Orthorhombic RbPSe3 from first principles

This crystal was derived from RbPS3 (Immm) by replacing S by Se.

Method
Our DFT code relaxed the cell in PBEsol, with our DFT code's soft PAW datasets, plane waves to 420 eV, Gaussian smearing of 0.1 eV. That geometry also served for the hybrid HSE06 (VASP). A copy was also relaxed with the machine-learned potential MACE-MPA-0 and r2SCAN (our DFT code).

Computing times, on virtual CPUs of a shared AMD EPYC server
Method | k-points | One run
PBEsol (our DFT code) | 6×6×6 | 82 s on 1 CPU
r2SCAN (our DFT code) | 6×6×6 | 55 s on 1 CPU
SCAN+rVV10 (VASP) | 6×6×6 | not given
HSEsol (our DFT code) | 3×3×3 | 39 s on 2 CPUs
HSE06 (VASP) | 3×3×3 | not given
MACE-MPA-0 | n/a | under 1 s on 1 CPU
One run is the wall time to compute the 10-atom cell from scratch, at fixed geometry with those k-points, plus any analysis of its bands, orbitals and charges, which differs between methods.

The formation energy's elemental references include orthorhombic P.

Structure
The crystal is orthorhombic (Immm). Its primitive cell in POSCAR format:
RbPSe3
1.0
-3.5956 4.2864 4.7991
3.5956 -4.2864 4.7991
3.5956 4.2864 -4.7991
P Se Rb
2 6 2
Direct
0.3366 0.3366 0
0.6634 0.6634 0
0.6981 0.5 0.1981
0.3019 0.5 0.8019
0.222 0.4778 0.2558
0.778 0.5222 0.7442
0.222 0.9661 0.7442
0.778 0.0339 0.2558
0.2615 0 0.2615
0.7385 0 0.7385

P has 4 Se at 2.14 to 2.31 Å.

Properties
Band gap (eV): PBEsol gives 0.64, HSE06 gives 1.57, r2SCAN gives 1.16
Formation energy (eV/atom): PBEsol gives −0.502, MACE-MPA-0 gives −0.552, r2SCAN gives −0.645
Volume per atom (Å³): PBEsol gives 29.59, MACE-MPA-0 gives 33.71, r2SCAN gives 31.77
Bulk modulus (GPa): r2SCAN gives 11
Shear modulus (GPa): r2SCAN gives 5
Debye temperature from elasticity (K): r2SCAN gives 122

In PBEsol the gap is nearly direct; the valence edge is mainly Se p; the conduction edge is mainly Se p and P s.

Stability
At 0 K, PBEsol finds almost no stiffness against one strain, though r2SCAN finds no imaginary vibration at the zone centre.